Relaxed structures: NbPbS2

The amount of Se in NbPbS2 was varied, by putting it in place of one S atom in cells of 32 and 8 atoms. In each cell the atoms and the lattice relaxed.

NbPbS2 (P63/mmc), relaxed in PBE (GPAW):
{"group": "P6_3/mmc", "cell": {"a": 3.387, "c": 17.907}, "sites": [["Nb", "2c", "1/3", "2/3", 0.25], ["Pb", "2a", 0, 0, 0], ["S", "4e", 0, 0, 0.1642]]}

NbPbS2 (P63/mmc), relaxed in SCAN (VASP):
{"group": "P6_3/mmc", "cell": {"a": 3.382, "c": 17.854}, "sites": [["Nb", "2c", "1/3", "2/3", 0.25], ["Pb", "2a", 0, 0, 0], ["S", "4e", 0, 0, 0.1636]]}

Se substituting for S in NbPbS2 (P63/mmc), 6.25% Se, relaxed in r2SCAN (VASP):
{"group": "P3m1", "cell": {"a": 6.779, "c": 17.902}, "sites": [["Nb", "1b", "1/3", "2/3", 0.7499], ["Nb", "1c", "2/3", "1/3", 0.2516], ["Nb", "3d", 0.1696, 0.3391, 0.2518], ["Nb", "3d", 0.3345, 0.1672, 0.7493], ["Pb", "1a", 0, 0, 0.4989], ["Pb", "1a", 0, 0, 0.9926], ["Pb", "3d", 0.5002, 0.0003, 0.5009], ["Pb", "3d", 0.5003, 0.0006, 0], ["S", "1a", 0, 0, 0.3353], ["S", "1a", 0, 0, 0.6636], ["S", "1a", 0, 0, 0.8335], ["S", "3d", 0.0007, 0.5003, 0.6641], ["S", "3d", 0.5001, 0.0002, 0.1657], ["S", "3d", 0.5001, 0.0002, 0.8356], ["S", "3d", 0.5006, 0.0011, 0.3378], ["Se", "1a", 0, 0, 0.1589]]}

Se substituting for S in NbPbS2 (P63/mmc), 6.25% Se, relaxed in PBEsol (VASP):
{"group": "P3m1", "cell": {"a": 6.684, "c": 17.762}, "sites": [["Nb", "1b", "1/3", "2/3", 0.7499], ["Nb", "1c", "2/3", "1/3", 0.2516], ["Nb", "3d", 0.1691, 0.3381, 0.2519], ["Nb", "3d", 0.3346, 0.1673, 0.7492], ["Pb", "1a", 0, 0, 0.4991], ["Pb", "1a", 0, 0, 0.9922], ["Pb", "3d", 0.5001, 0.0002, 0.5007], ["Pb", "3d", 0.5002, 0.0003, 0.0005], ["S", "1a", 0, 0, 0.3363], ["S", "1a", 0, 0, 0.6629], ["S", "1a", 0, 0, 0.834], ["S", "3d", 0.0008, 0.5004, 0.6632], ["S", "3d", 0.5, 0.0001, 0.1649], ["S", "3d", 0.5001, 0.0003, 0.8363], ["S", "3d", 0.5005, 0.001, 0.3385], ["Se", "1a", 0, 0, 0.1579]]}

Se substituting for S in NbPbS2 (P63/mmc), 6.25% Se, relaxed in PBE (CP2K):
{"group": "P3m1", "cell": {"a": 6.791, "c": 18.02}, "sites": [["Nb", "1b", "1/3", "2/3", 0.7499], ["Nb", "1c", "2/3", "1/3", 0.2517], ["Nb", "3d", 0.1696, 0.3391, 0.2519], ["Nb", "3d", 0.3344, 0.1672, 0.7493], ["Pb", "1a", 0, 0, 0.4987], ["Pb", "1a", 0, 0, 0.9922], ["Pb", "3d", 0.5001, 0.0002, 0.501], ["Pb", "3d", 0.5003, 0.0006, 0.0002], ["S", "1a", 0, 0, 0.3348], ["S", "1a", 0, 0, 0.664], ["S", "1a", 0, 0, 0.8331], ["S", "3d", 0.0007, 0.5003, 0.6645], ["S", "3d", 0.5001, 0.0003, 0.1662], ["S", "3d", 0.5001, 0.0003, 0.8352], ["S", "3d", 0.5005, 0.0009, 0.3374], ["Se", "1a", 0, 0, 0.1587]]}

Se substituting for S in NbPbS2 (P63/mmc), 25% Se, relaxed in r2SCAN (VASP):
8
Lattice="3.4049 0 0 -1.7024 2.9487 0 0 0 18.0597" pbc="T T T"
Se 0 0 2.952
Nb 0 1.966 4.639
S 0 0 6.151
Pb 0 0 9.056
S 0 0 11.989
Nb 1.702 0.983 13.511
S 0 0 15.041
Pb 0 0 17.931

Se substituting for S in NbPbS2 (P63/mmc), 25% Se, relaxed in PBEsol (VASP):
8
Lattice="3.3572 0 0 -1.6786 2.9074 0 0 0 17.9139" pbc="T T T"
Se 0 0 2.909
Nb 0 1.938 4.604
S 0 0 6.117
Pb 0 0 8.984
S 0 0 11.878
Nb 1.679 0.969 13.4
S 0 0 14.931
Pb 0 0 17.789

Se substituting for S in NbPbS2 (P63/mmc), 25% Se, relaxed in PBE (GPAW):
8
Lattice="3.411 0 0 -1.7055 2.954 0 0 0 18.1649" pbc="T T T"
Se 0 0 2.973
Nb 0 1.969 4.67
S 0 0 6.184
Pb 0 0 9.11
S 0 0 12.065
Nb 1.706 0.985 13.589
S 0 0 15.122
Pb 0 0 18.028

Se substituting for S in NbPbS2 (P63/mmc), 25% Se, relaxed in SCAN (VASP):
8
Lattice="3.4058 0 0 -1.7029 2.9495 0 0 0 18.0855" pbc="T T T"
Se 0 0 2.953
Nb 0 1.966 4.648
S 0 0 6.169
Pb 0 0 9.072
S 0 0 11.996
Nb 1.703 0.983 13.526
S 0 0 15.065
Pb 0 0 17.956
